Orthorhombic Ba2Cu3P from first principles

This crystal was modelled from Ba2Pd3P (Pmm2) by replacing Pd by Cu.

How was it computed?
Structure relaxed by r2SCAN in our DFT code. Relaxed separately: PBEsol (our DFT code).

Computing times, on virtual CPUs of a shared AMD EPYC server
Method | k-points | One run
r2SCAN (our DFT code) | 8×8×5 | 1.7 min on 1 CPU
PBEsol (our DFT code) | 8×8×5 | 68 s on 1 CPU
MS0 (VASP) | 8×8×5 | not given
r2SCAN+rVV10 (VASP) | 8×8×5 | not given
HSE06 (our DFT code) | 7×7×4 | 84 s on 4 CPUs
One run is the wall time to compute the 6-atom cell from scratch, at fixed geometry with those k-points, plus any analysis of its bands, orbitals and charges, which differs between methods.

The formation energy's elemental references include orthorhombic P. The plasma energy is the unscreened one, from the bands' slopes on the Fermi surface, which was sampled on a fine grid of its own, and not on the k-mesh. It is not the plasmon's energy, which is shifted by transitions between bands. Among metals that have been measured, Drude fits to optical data mostly come within 10% of such values for simple and noble metals. They are up to about 40% lower for transition metals and their compounds, and lower still for strongly correlated ones. The mean over directions is a root mean square. The resistivity is only the part that phonons cause in a perfect, ordered crystal, by the Boltzmann equation with harmonic phonons and no thermal expansion. In tests, half of 74 compounds measured 1.1 to 2 times r2SCAN's value, or 1.2 to 2.1 times PBEsol's, in part from their defects. A quarter measured more, carbides often several times as much, and a few about a third less than was computed. The mean over directions is the inverse of the mean conductivity, and is near a polycrystal's value.

What does the calculation predict?
Property | Method and value
Formation energy (eV/atom) | r2SCAN gives −0.382, PBEsol gives −0.327
Volume per atom (Å³) | r2SCAN gives 23.98, PBEsol gives 22.94
Resistivity from phonons at 300 K (mean over directions), in μΩ cm | r2SCAN gives 35.8, PBEsol gives 31.6
Drude plasma energy (mean over directions), in eV | r2SCAN gives 3.35, PBEsol gives 3.35

It has no band gap in r2SCAN. It has none in HSE06 either.

What is known of its stability?
At 0 K, r2SCAN finds no imaginary vibration in a supercell of 108 atoms.

Where are the atoms?
Orthorhombic, Pmm2 (No. 25), with a = 4.190 Å, b = 4.591 Å, c = 7.479 Å
P 1d (1/2, 1/2, 0.820)
Cu 1b (0, 1/2, 0.332), 1b (0, 1/2, 0.679), 1d (1/2, 1/2, 0.141)
Ba 1a (0, 0, 0.990), 1c (1/2, 0, 0.496)